Magnetic moments of NdFeSnGe (Immm)

The starting structure is that of DyNiGe2 (Immm), with Dy replaced by Nd, Ni replaced by Fe, and the Ge on one of its sites replaced by Sn.

VASP relaxed the atoms and the lattice in PBE, with PBE PAW potentials (Fe_pv, Ge_d, Sn_d, Nd_3), a 520 eV cutoff, Gaussian smearing of 0.1 eV and 6×6×6 k-points along the computed cell's own vectors. The spins are collinear and spin–orbit coupling is left out, so no moment has an orbital part. An atom's moment is the part within a sphere round it, so the atoms' moments needn't add up to the cell's. In a test, such moments on V to Ni lay typically 0.2 to 0.4 μB from measured ordered moments. In a test, a search of spin orders like the one below ended with antiparallel spins for three in four known antiferromagnets, and with parallel ones for seven in eight ferromagnets.

Computing times, on virtual CPUs of a shared server
Method | k-points | Work | Runs | Total CPU time
PBE (VASP) | 6×6×6 | 1 cell of 16 atoms, relaxed | 5 | 9.2 h
A total includes any relaxation, mostly from another method's geometry, and further runs for band edges, spin states, other properties or references, whose cells and meshes can differ.

The 4f electrons of Nd are frozen in the core, as in Nd³⁺, so no computed moment includes theirs. By Hund's rules the free ion has 3.27 μB, from spin and orbit together, and a crystal's field can lower that. The PBE formation energy is against the pure elements, each relaxed by the same method, and has no fitted corrections. In a test on known compounds, such values lay typically 0.05 eV per atom from measured enthalpies, and over 0.18 in one case of ten. It doesn't show whether the crystal is stable against other compounds.

Property | Method and value
Net spin moment of the 16-atom cell, without the 4f electrons of Nd | PBE gives 5.92 μB
Formation energy | PBE gives −0.345 eV/atom
Volume | PBE gives 21.33 Å³ per atom

In PBE the state given has parallel spins, and no gap or one of under 0.1 eV. Its spins started with sizes of 3 μB on Fe. The crystal was first relaxed from a start with parallel spins, and two other patterns of signs were then tried at that geometry. The first state is the one given. The nearest other had antiparallel spins that don't cancel, with a net moment of 3.07 μB for this cell, and lay within 1 meV per atom of Fe of it, above or below. So small a difference leaves the true order open. The relaxation kept the symmetry of the atoms and their starting spins. Any distortions of under 0.02 Å were then averaged out.

The crystal is orthorhombic (Immm). Its 16-atom cell in POSCAR format:
NdFeSnGe
1.0
-4.465 0 0
0 9.2391 0
2.2325 -4.6196 -8.2743
Fe Ge Sn Nd
4 4 4 4
Direct
0.6331 0.8839 0.2662
0.3669 0.6178 0.7338
0.3669 0.1161 0.7338
0.6331 0.3822 0.2662
0.5856 0.0856 0.1712
0.4229 0.4229 0.8457
0.4144 0.9144 0.8288
0.5771 0.5771 0.1543
0.1953 0.3576 0.3905
0.8047 0.6424 0.6095
0.8047 0.9671 0.6095
0.1953 0.0329 0.3905
0.2005 0.7005 0.401
0 0.7321 0
0 0.2679 0
0.7995 0.2995 0.599

Spin moments in μB, without the 4f electrons of Nd, in the same order of atoms:
PBE: 1.67 1.67 1.67 1.67 −0.04 −0.01 −0.04 −0.01 −0.06 −0.06 −0.06 −0.06 −0.08 −0.06 −0.06 −0.08